Hexagonal ScTaNO from first principles

This crystal was derived from ScTaCO (P-6m2; itself made from ScTaN2 by substitution) by replacing C by N.

We optimised the atoms and lattice with plane-wave PBEsol in VASP, keeping the symmetry. For comparison we relaxed it with the machine-learned potential MACE-MPA-0.

Computing times, on virtual CPUs of a shared server
Method | k-points | One run
PBEsol (VASP) | 14×14×4 | 5.6 min on 1 CPU
TPSS (VASP) | 14×14×4 | 29 min on 4 CPUs
MACE-MPA-0 | n/a | under 1 s on 1 CPU
One run is the wall time to compute the 8-atom cell from scratch, at fixed geometry with those k-points, plus any analysis of its bands, orbitals and charges, which differs between methods.

A machine-learned potential finds that this structure, once disturbed, distorts and gains at least 44 meV per atom. The density of states is a broadened average over interpolated bands, and can be 20% or more from the value at the Fermi level itself.

The crystal is hexagonal, P-6m2 (No. 187), with a = 3.029 Å, c = 10.814 Å. Its sites are N 2i (2/3, 1/3, 0.1218); O 2h (1/3, 2/3, 0.3698); Sc 2g (0, 0, 0.2410); Ta 1f (2/3, 1/3, 1/2), 1c (1/3, 2/3, 0).

Formation energy (eV/atom): PBEsol gives −1.970, MACE-MPA-0 gives −2.107
Volume per atom (Å³): PBEsol gives 10.74, MACE-MPA-0 gives 10.80
Bulk modulus (GPa): MACE-MPA-0 gives 264
Density of states at E_F (states/eV per atom): PBEsol gives 0.53

It has no band gap in PBEsol, and the states at the Fermi level are mainly Sc d and Ta d. All-electron PW91 in the program Elk has no result, as it failed a test of convergence.

At 0 K, MACE-MPA-0 finds no imaginary vibration in a supercell of 32 atoms.